Relaxed structures: Mn2FeCo5B4

One point defect at a time was put into Mn2FeCo5B4: Co vacancy (site 2 of 5); Mn-on-Co antisite (site 4 of 5). The perfect cell has 36 atoms. Its lattice was held, and the atoms relaxed.

Mn2FeCo5B4 (Cm), spin-polarized, relaxed in PBEsol:
{"group": "Cm", "cell": {"a": 7.057, "b": 4.143, "c": 7.009, "beta": 90.04}, "sites": [["B", "4b", 0.0004, 0.2472, 0.0009], ["B", "4b", 0.0006, 0.2515, 0.4967], ["Co", "2a", 0.0839, 0, 0.7507], ["Co", "2a", 0.0861, 0.5, 0.2499], ["Co", "2a", 0.2478, 0.5, 0.9154], ["Co", "2a", 0.2489, 0, 0.4164], ["Co", "2a", 0.4152, 0.5, 0.251], ["Fe", "2a", 0.2519, 0, 0.0864], ["Mn", "2a", 0.2512, 0.5, 0.5864], ["Mn", "2a", 0.413, 0, 0.7485]]}

Mn2FeCo5B4 (Cm), spin-polarized, relaxed in r2SCAN (doubtful):
{"group": "Cm", "cell": {"a": 7.216, "b": 4.201, "c": 7.147, "beta": 90.05}, "sites": [["B", "4b", 0.0003, 0.2365, 0.5059], ["B", "4b", 0.0028, 0.2352, 0.9995], ["Co", "2a", 0.0781, 0, 0.2565], ["Co", "2a", 0.0833, 0.5, 0.7493], ["Co", "2a", 0.2492, 0.5, 0.0761], ["Co", "2a", 0.2555, 0, 0.5834], ["Co", "2a", 0.4149, 0.5, 0.7516], ["Fe", "2a", 0.2558, 0, 0.9091], ["Mn", "2a", 0.2461, 0.5, 0.4165], ["Mn", "2a", 0.4111, 0, 0.2467]]}

A neutral Co vacancy (site 2 of 5) in Mn2FeCo5B4 (Cm), 36-atom cell, spin-polarized, relaxed in PBEsol:
35
Lattice="0.0027 0 7.0093 7.0571 0 0.0027 -3.5286 6.2141 -0.0014" pbc="T T T"
B 0.02 0.999 0.019
B 3.502 0.991 0.033
B 0.001 3.133 0.012
B 3.529 3.081 0.013
B -0.027 5.223 0.032
B 3.549 5.216 0.02
Fe 5.267 0 0.626
Fe 1.76 2.077 0.617
Fe -1.768 4.137 0.616
Co 4.088 1.996 1.748
Co 0.56 4.218 1.746
Co 0.664 0 1.756
Co -0.594 2.074 1.753
Co 2.935 4.14 1.755
Co 5.287 0 2.919
Co 1.777 2.072 2.922
Co -1.751 4.142 2.921
B 0.018 1.022 3.472
B 3.495 0.985 3.455
B -0.008 3.123 3.474
B 3.521 3.091 3.475
B -0.034 5.229 3.453
B 3.546 5.193 3.473
Mn 1.767 0 4.124
Mn 5.283 2.057 4.095
Mn 1.754 4.157 4.094
Mn 4.148 0 5.245
Co 6.466 0 5.264
Mn 0.608 2.08 5.251
Co 2.941 2.06 5.259
Mn 4.136 4.134 5.253
Co -0.588 4.154 5.257
Co 1.807 0 6.416
Co 5.308 2.058 6.426
Co 1.779 4.156 6.425

A neutral Co vacancy (site 2 of 5) in Mn2FeCo5B4 (Cm), 36-atom cell, spin-polarized, relaxed in r2SCAN (doubtful):
35
Lattice="-0.0029 0 7.1472 7.216 0 -0.0029 -3.608 6.3016 0.0014" pbc="T T T"
B -0.01 0.969 0.017
B 3.562 1.019 0.026
B 3.59 3.073 0.017
B -0.018 3.228 0.018
B -0.046 5.282 0.027
B 3.598 5.332 0.016
Fe 5.358 0 0.645
Fe 1.773 2.103 0.648
Fe -1.835 4.199 0.649
Co 0.736 0 1.791
Co 4.184 2.047 1.761
Co -0.599 2.092 1.797
Co 3.009 4.21 1.796
Co 0.576 4.255 1.762
Co 5.395 0 2.966
Co 1.783 2.091 2.977
Co -1.825 4.21 2.978
B 0.011 0.986 3.532
B 3.586 0.999 3.51
B 3.596 3.071 3.513
B -0.012 3.231 3.515
B -0.022 5.302 3.511
B 3.619 5.315 3.53
Mn 1.826 0 4.18
Mn 5.426 2.089 4.153
Mn 1.818 4.213 4.154
Co 6.653 0 5.314
Co 3.049 2.105 5.314
Co -0.559 4.197 5.315
Mn 4.243 0 5.373
Mn 0.639 2.111 5.386
Mn 4.247 4.19 5.385
Co 1.802 0 6.59
Co 5.402 2.094 6.612
Co 1.794 4.208 6.613

A neutral Mn-on-Co antisite (site 4 of 5) in Mn2FeCo5B4 (Cm), 36-atom cell, spin-polarized, relaxed in PBEsol:
36
Lattice="0.0027 0 7.0093 7.0571 0 0.0027 -3.5286 6.2141 -0.0014" pbc="T T T"
B -0.017 1.029 0.011
B 3.535 1.06 0.008
B -0.002 3.117 0.008
B 3.526 3.097 0.01
B 0.007 5.154 0.007
B 3.512 5.186 0.013
Fe 5.273 0 0.616
Fe 1.752 2.053 0.594
Fe -1.777 4.161 0.592
Co 2.928 0 1.75
Co 0.595 0 1.753
Co -0.61 2.071 1.756
Co 4.132 2.075 1.762
Co 0.603 4.139 1.761
Co 2.919 4.143 1.758
Co 5.295 0 2.924
Co 1.772 2.062 2.918
Co -1.757 4.152 2.917
B 0.006 1.031 3.483
B 3.518 1.03 3.483
B -0.001 3.101 3.479
B 3.527 3.113 3.481
B -0.011 5.184 3.481
B 3.534 5.183 3.484
Mn 5.289 2.07 4.11
Mn 1.76 4.144 4.109
Mn 1.767 0 4.166
Mn 0.62 2.066 5.249
Mn 4.124 0 5.253
Co 6.467 0 5.265
Co 2.942 2.082 5.259
Co -0.586 4.132 5.258
Mn 4.149 4.148 5.251
Mn 1.776 0 6.368
Co 5.313 2.075 6.417
Co 1.785 4.139 6.415

A neutral Mn-on-Co antisite (site 4 of 5) in Mn2FeCo5B4 (Cm), 36-atom cell, spin-polarized, relaxed in r2SCAN (doubtful):
36
Lattice="-0.0029 0 7.1472 7.216 0 -0.0029 -3.608 6.3016 0.0014" pbc="T T T"
B -0.023 1.044 0.014
B 3.609 1.15 0
B 3.582 3.103 0.01
B -0.026 3.199 0.012
B 0.001 5.152 0.002
B 3.585 5.258 0.012
Fe 5.378 0 0.65
Fe 1.767 2.133 0.656
Fe -1.841 4.169 0.657
Co 0.593 0 1.758
Co 3.006 0 1.756
Co -0.612 2.1 1.802
Co 4.224 2.099 1.785
Co 0.616 4.203 1.786
Co 2.996 4.201 1.8
Co 5.378 0 2.981
Co 1.767 2.097 2.982
Co -1.841 4.205 2.984
B -0.007 0.989 3.533
B 3.611 1.085 3.534
B 3.604 3.093 3.532
B -0.004 3.209 3.534
B 0.003 5.217 3.535
B 3.601 5.313 3.532
Mn 1.826 0 4.108
Mn 5.437 2.104 4.159
Mn 1.829 4.198 4.161
Co 6.676 0 5.338
Co 3.03 2.081 5.322
Co -0.578 4.221 5.323
Mn 4.262 0 5.382
Mn 0.628 2.113 5.377
Mn 4.236 4.189 5.375
Mn 1.814 0 6.606
Co 5.407 2.09 6.589
Co 1.799 4.212 6.591
